Relaxed structures: Pt2Si

One point defect at a time was put into Pt2Si: Pt-on-Si antisite; Pt interstitial; H interstitial. The perfect cell has 24 atoms. Its lattice was held, and the atoms relaxed.

A neutral Pt interstitial in Pt2Si (I4/mmm), 24-atom cell, relaxed in PBEsol (VASP):
{"group": "I4/mmm", "cell": {"a": 7.859, "c": 11.885}, "sites": [["Pt", "2a", 0, 0, 0], ["Pt", "16n", 0, 0.2515, 0.145], ["Pt", "16n", 0, 0.2523, 0.3837], ["Si", "4d", 0, 0.5, 0.25], ["Si", "4e", 0, 0, 0.2678], ["Si", "8h", 0.2377, 0.2377, 0]]}
